Relaxed structures from a DFT study of Au on Cu's site in Cu2O (Pn-3m)

They can include metastable forms and reference structures, such as a clean host or a free molecule. Learned potentials proposed many of the starting structures, and made any amorphous part.

A periodic cell (AuCu35O18), relaxed in r2SCAN:
54
Lattice="0 -4.2466 -8.4931 -8.4931 0 4.2466 -4.2466 8.4931 0" pbc="T T T"
O -3.19 1.067 -7.434
Cu -4.211 -2.132 -6.402
Cu -2.142 0.015 -6.363
Cu -4.245 2.124 -6.368
Cu -6.347 4.241 -6.382
O -5.263 -1.052 -5.357
O -1.096 -1.043 -5.292
O -9.573 3.201 -5.295
O -5.298 3.189 -5.305
Cu -8.477 -0.011 -4.252
Cu -4.242 0.031 -4.279
Cu -6.354 2.114 -4.263
Cu -4.22 4.236 -4.252
Au -8.487 -4.244 -4.246
Cu -6.279 -2.054 -4.21
Cu -2.143 -2.118 -4.238
Cu -10.625 2.138 -4.234
Cu -8.497 4.251 -4.249
O -7.404 1.048 -3.206
O -3.225 1.108 -3.192
O -7.436 5.3 -3.184
O -7.296 -3.064 -3.065
Cu -2.212 -0.042 -2.192
Cu -4.289 6.304 -2.192
Cu -8.443 -2.051 -2.051
Cu -6.342 0.006 -2.134
Cu -8.456 2.092 -2.135
Cu -4.275 2.155 -2.112
Cu -6.388 4.241 -2.116
Cu -10.523 4.286 -2.056
Cu -8.491 6.368 -2.125
O -5.436 7.316 -1.177
O -5.295 -1.053 -1.065
O -9.511 3.136 -1.057
O -5.327 3.2 -1.043
Cu -8.514 0.013 0.005
Cu -4.235 -0.003 0.001
Cu -10.614 2.121 -0.002
Cu -6.375 2.132 0.013
Cu -2.106 2.111 -0.018
Cu -8.492 4.215 0.026
Cu -4.255 4.261 0.001
Cu -6.458 6.301 -0.041
Cu -10.59 6.367 -0.009
O -3.157 1.048 1.046
O -11.639 5.293 1.046
O -7.431 1.057 1.054
O -7.473 5.299 1.106
Cu -6.383 0.008 2.133
Cu -8.484 2.119 2.116
Cu -10.591 4.235 2.114
Cu -6.368 4.245 2.12
Cu -8.521 6.381 2.152
O -9.539 3.18 3.18

A periodic cell (AuCu79O40), relaxed in r2SCAN:
120
Lattice="4.2466 8.4931 8.4931 8.4931 -4.2466 8.4931 4.2466 8.4931 -8.4931" pbc="T T T"
Cu 6.372 6.365 -4.236
Cu 4.25 8.499 -4.239
Cu 6.384 10.625 -4.232
O 5.301 5.31 -3.183
O 5.313 9.562 -3.182
Cu 2.133 4.264 -2.135
Cu 6.367 4.25 -2.125
Cu 4.247 6.378 -2.123
Cu 8.481 6.381 -2.13
Cu 6.371 8.502 -2.121
Cu 8.496 10.618 -2.117
O 3.222 3.223 -1.087
O 7.431 7.441 -1.061
O 7.426 11.674 -1.062
Au 0.001 0.003 0.002
Cu 6.371 2.126 0.001
Cu 2.205 2.201 0.043
Cu 8.499 4.242 -0.005
Cu 4.274 4.27 -0.002
Cu 6.379 6.378 0.002
Cu 10.629 6.366 -0.007
Cu 4.248 8.495 0
Cu 8.495 8.497 -0.003
Cu 6.37 10.611 0.001
Cu 8.486 12.735 0
O 5.318 1.063 1.066
O 5.327 5.321 1.073
O 9.567 5.299 1.051
O 5.309 9.551 1.062
O 9.551 9.561 1.054
O 9.543 13.8 1.058
O 1.185 1.177 1.177
Cu 4.269 2.135 2.131
Cu 8.487 2.124 2.137
Cu 10.622 4.24 2.126
Cu 2.136 4.267 2.131
Cu 6.386 4.254 2.127
Cu 4.251 6.375 2.124
Cu 8.511 6.361 2.111
Cu 6.378 8.493 2.116
Cu 10.603 8.503 2.122
Cu 8.489 10.614 2.12
Cu 10.604 12.738 2.114
Cu 8.49 14.863 2.13
Cu 2.211 0.046 2.199
Cu 12.789 6.445 2.199
O 3.225 -1.084 3.223
O 3.19 3.189 3.185
O 7.44 3.195 3.195
O 11.683 3.189 3.199
O 7.446 7.426 3.164
O 11.642 7.454 3.211
O 7.437 11.675 3.188
O 11.661 11.668 3.17
Cu 8.495 0 4.248
Cu 4.264 4.238 4.236
Cu 6.389 6.372 4.232
Cu 4.245 8.49 4.239
Cu 8.485 8.491 4.237
Cu 6.374 10.612 4.241
Cu 10.604 10.613 4.239
Cu 8.493 12.742 4.245
Cu 12.714 12.739 4.225
Cu 4.274 0.004 4.269
Cu 6.383 2.131 4.255
Cu 10.615 2.13 4.251
Cu 8.502 4.251 4.256
Cu 10.598 6.371 4.263
Cu 12.723 8.506 4.259
O 5.327 1.075 5.324
O 9.552 1.068 5.305
O 5.344 5.291 5.284
O 9.542 5.315 5.33
O 9.547 9.548 5.299
O 5.306 9.553 5.294
O 13.797 9.555 5.31
O 13.764 13.825 5.271
Cu 4.2 6.3 6.298
Cu 14.777 12.696 6.296
Cu 8.5 -2.12 6.362
Cu 6.384 0.006 6.378
Cu 8.499 2.129 6.372
Cu 6.384 4.241 6.372
Cu 10.611 4.249 6.377
Cu 8.477 6.381 6.383
Cu 12.737 6.367 6.369
Cu 6.368 8.503 6.368
Cu 10.602 8.49 6.367
Cu 14.851 8.476 6.364
Cu 8.502 10.62 6.358
Cu 12.72 10.61 6.364
O 15.804 11.568 7.32
O 7.447 -1.057 7.433
O 7.437 3.182 7.437
O 11.679 3.191 7.431
O 7.424 7.446 7.443
O 11.661 7.421 7.42
O 11.671 11.681 7.43
Cu 14.781 10.543 8.449
Cu 8.502 0.008 8.493
Cu 6.371 2.126 8.493
Cu 10.618 2.131 8.492
Cu 8.494 4.245 8.495
Cu 6.36 6.379 8.499
Cu 10.609 6.364 8.491
Cu 8.491 8.503 8.5
Cu 12.713 8.473 8.496
O 9.562 1.069 9.555
O 9.557 5.301 9.554
O 13.766 9.52 9.58
Cu 8.492 2.125 10.61
Cu 10.616 4.24 10.615
Cu 8.508 6.361 10.624
Cu 12.741 6.364 10.616
Cu 10.622 8.493 10.619
Cu 14.855 8.479 10.628
O 11.675 3.181 11.676
O 11.687 7.432 11.676
Cu 10.603 2.118 12.726
Cu 10.616 6.377 12.73

A periodic cell (AuCu35O18), relaxed in HSE06:
54
Lattice="0 -4.2466 -8.4931 -8.4931 0 4.2466 -4.2466 8.4931 0" pbc="T T T"
O -3.187 1.067 -7.433
Cu -4.218 -2.129 -6.395
Cu -2.135 0.01 -6.37
Cu -4.244 2.13 -6.371
Cu -6.354 4.242 -6.375
O -5.267 -1.052 -5.353
O -1.093 -1.045 -5.294
O -9.566 3.199 -5.3
O -5.3 3.19 -5.303
Cu -8.486 -0.005 -4.254
Cu -4.244 0.031 -4.277
Cu -6.357 2.122 -4.255
Cu -4.227 4.242 -4.25
Au -8.49 -4.244 -4.246
Cu -6.289 -2.063 -4.22
Cu -2.14 -2.123 -4.243
Cu -10.623 2.134 -4.241
Cu -8.49 4.246 -4.249
O -7.409 1.049 -3.205
O -3.221 1.105 -3.192
O -7.435 5.3 -3.184
O -7.318 -3.085 -3.086
Cu -2.198 -0.029 -2.182
Cu -4.278 6.312 -2.182
Cu -8.454 -2.062 -2.064
Cu -4.243 -2.123 -2.124
Cu -6.352 0.003 -2.131
Cu -8.463 2.097 -2.135
Cu -4.269 2.149 -2.114
Cu -6.38 4.244 -2.118
Cu -10.534 4.275 -2.066
O -5.412 7.335 -1.159
O -5.297 -1.053 -1.064
O -9.513 3.139 -1.057
O -5.322 3.199 -1.045
Cu -8.506 0.006 0.003
Cu -4.241 0.002 0.001
Cu -10.613 2.122 -0.002
Cu -6.373 2.125 0.006
Cu -2.109 2.115 -0.01
Cu -8.49 4.215 0.026
Cu -4.246 4.254 0.003
Cu -6.444 6.312 -0.03
Cu -10.594 6.372 -0.005
O -11.642 5.294 1.047
O -7.431 1.057 1.054
O -3.164 1.05 1.05
O -7.467 5.299 1.101
Cu -6.377 0.006 2.126
Cu -8.486 2.118 2.122
Cu -10.598 4.238 2.121
Cu -6.367 4.246 2.12
Cu -8.514 6.377 2.144
O -9.545 3.181 3.182

A periodic cell (AuCu35O18), relaxed in DD-RSH-CAM:
54
Lattice="0 -4.2466 -8.4931 -8.4931 0 4.2466 -4.2466 8.4931 0" pbc="T T T"
O -3.186 1.066 -7.433
Cu -4.219 -2.128 -6.394
Cu -2.134 0.01 -6.37
Cu -4.244 2.131 -6.373
Cu -6.355 4.242 -6.376
O -5.268 -1.051 -5.352
O -1.091 -1.043 -5.292
O -9.564 3.198 -5.3
O -5.301 3.189 -5.304
Cu -8.485 -0.006 -4.255
Cu -4.244 0.031 -4.277
Cu -6.358 2.121 -4.255
Cu -4.228 4.24 -4.253
Au -8.49 -4.244 -4.246
Cu -6.294 -2.067 -4.225
Cu -2.14 -2.123 -4.243
Cu -10.623 2.134 -4.242
Cu -8.491 4.245 -4.249
O -7.409 1.047 -3.204
O -3.221 1.104 -3.192
O -7.436 5.301 -3.184
O -7.322 -3.086 -3.088
Cu -2.194 -0.022 -2.178
Cu -4.273 6.314 -2.18
Cu -8.46 -2.064 -2.066
Cu -4.243 -2.123 -2.124
Cu -6.352 0.002 -2.13
Cu -8.464 2.097 -2.135
Cu -4.268 2.15 -2.115
Cu -6.38 4.246 -2.119
Cu -10.538 4.269 -2.07
O -5.409 7.337 -1.158
O -5.296 -1.053 -1.064
O -9.513 3.14 -1.057
O -5.322 3.2 -1.045
Cu -8.505 0.008 0.005
Cu -4.24 0.002 0
Cu -10.613 2.122 -0.001
Cu -6.373 2.126 0.005
Cu -2.108 2.114 -0.009
Cu -8.49 4.215 0.026
Cu -4.246 4.254 0.004
Cu -6.439 6.316 -0.024
Cu -10.594 6.372 -0.005
O -11.643 5.293 1.044
O -7.43 1.058 1.054
O -3.166 1.051 1.051
O -7.467 5.298 1.099
Cu -6.376 0.006 2.127
Cu -8.486 2.117 2.123
Cu -10.599 4.239 2.12
Cu -6.367 4.247 2.12
Cu -8.513 6.376 2.144
O -9.545 3.182 3.182
